Monoclinic CsCrP2Se7 from first principles

The starting structure is that of CsCrP2S7 (C2), with S replaced by Se.

We optimised the atoms and lattice with plane-wave PBE in VASP, keeping the symmetry. We then ran the hybrid HSEsol (VASP) on the result. For comparison we relaxed it with the machine-learned potential MACE-MPA-0.

Computing times, on virtual CPUs of a shared server
Method | k-points | One run
PBE (VASP) | 4×4×4 | 3.4 min on 6 CPUs
SCAN (VASP) | 4×4×4 | 5.4 min on 6 CPUs
HSEsol (VASP) | 2×2×2 | 9.5 min on 4 CPUs
MACE-MPA-0 | n/a | under 1 s on 1 CPU
One run is the wall time to compute the 11-atom cell from scratch, at fixed geometry with those k-points, plus any analysis of its bands, orbitals and charges, which differs between methods.

The formation energy's elemental references include orthorhombic P. In PBE, the valence edge lies off the points of symmetry and was only roughly located, which at times puts the hole mass 10% or more off. The spins were started parallel, and another order may lie lower.

The crystal is monoclinic (C2). Its primitive cell in extended XYZ format, in Å:
11
Lattice="4.6143 -5.1497 -0.0048 4.6143 5.1497 -0.0048 -1.0595 0 7.3648" pbc="T T T"
P 6.889 -1.413 3.174
P 1.28 -1.413 4.181
Cr 4.085 0.174 3.678
Se 5.765 -0.094 1.793
Se 2.404 -0.094 5.562
Se 5.508 -1.554 4.902
Se 2.661 -1.554 2.453
Se 2.895 1.87 2.173
Se 5.274 1.87 5.182
Se 4.085 5.113 3.678
Cs 4.614 -4.448 -0.005

Cr has 6 Se at 2.54 to 2.56 Å; P has 4 Se at 2.21 to 2.33 Å.

Band gap (eV): PBE gives 0.76, HSEsol gives 2.06
Formation energy (eV/atom): PBE gives −0.424, MACE-MPA-0 gives −0.422
Spin moment per atom (μB): PBE gives 0.27, HSEsol gives 0.27
Volume per atom (Å³): PBE gives 31.81, MACE-MPA-0 gives 31.29
Harmonic-mean electron mass (m_e): PBE gives 0.356
Harmonic-mean hole mass (m_e): PBE gives 3.53

In PBE the valence edge is mainly Cr d and Se p; the conduction edge is mainly Cr d and Se p.

At 0 K, MACE-MPA-0 finds a vibration that is very soft or unstable.